Tetragonal YCr2Ge2 from first principles

YCr2Ge2 was modelled from YCr2Si2 (I4/mmm) by replacing Si by Ge.

How was it computed?
Structure relaxed by r2SCAN in the program VASP. Also run on that structure: AM05 (Quantum ESPRESSO). Relaxed separately: PBEsol (GPAW) and the machine-learned potential PET-OMat-S.

Computing times, on virtual CPUs of a shared Intel Xeon server
Method | k-points | One run
r2SCAN (VASP) | 10×10×10 | not given
r2SCAN (GPAW) | 10×10×10 | 6.2 min on 8 CPUs
PBEsol (GPAW) | 10×10×10 | 2 min on 8 CPUs
AM05 (Quantum ESPRESSO) | 10×10×10 | not given
SCAN (VASP) | 10×10×10 | not given
mBEEF (VASP) | 10×10×10 | not given
PET-OMat-S | n/a | under 1 s on 1 CPU
PBEsol+DMFT (w2dynamics) | 12×12×12 | not given
One run is the wall time to compute the 5-atom cell from scratch, at fixed geometry with those k-points, plus any analysis of its bands, orbitals and charges, which differs between methods. DMFT's k-points and times are for primitive cells, which can have fewer atoms, and one run covers its bands and all the iterations of its loop.

A machine-learned potential finds that this structure, once disturbed, distorts and gains at least 16 meV per atom. r2SCAN tends to overstate a metal's moments. The density of states is a broadened average over interpolated bands, and can be 20% or more from the value at the Fermi level itself. Bulk YCr2Ge2 was computed with one antiparallel order, which can lower its symmetry. At its relaxed geometry under PBEsol, the parallel order ends about 205 meV per magnetic atom higher, and no other order was tried. That test may not hold for r2SCAN, which finds much larger moments.

Where are the atoms?
{"space_group": "I4/mmm (No. 139)", "abc_angstrom": [4.046, 4.046, 11.041], "angles": [90, 90, 90], "sites": [["Ge", "4e", 0, 0, 0.3881], ["Cr", "4d", 0, 0.5, 0.25], ["Y", "2a", 0, 0, 0]]}

What does the calculation predict?
Property | r2SCAN | PBEsol | PET-OMat-S | AM05
Formation energy (eV/atom) | −0.536 | −0.408 | −0.339 | n/a
Volume per atom (Å³) | 18.07 | 16.74 | 16.82 | n/a
Density of states at E_F (states/eV per atom) | 0.39 | 0.50 | n/a | 0.52

It has no band gap in r2SCAN. Dynamical mean-field theory (PBEsol+DMFT in w2dynamics; U = 4.5 eV and J = 0.7 eV on Cr d) describes the paramagnet at 600 K. Such results depend on U and J. The paramagnet is a bad metal, in which d electrons of Cr scatter too strongly to form quasiparticles, so it has no mass enhancement. It has unscreened d moments of up to 3.4 μB.

What is known of its stability?
At 0 K, PET-OMat-S finds it unstable, with imaginary vibration at the zone centre (down to 110i cm⁻¹).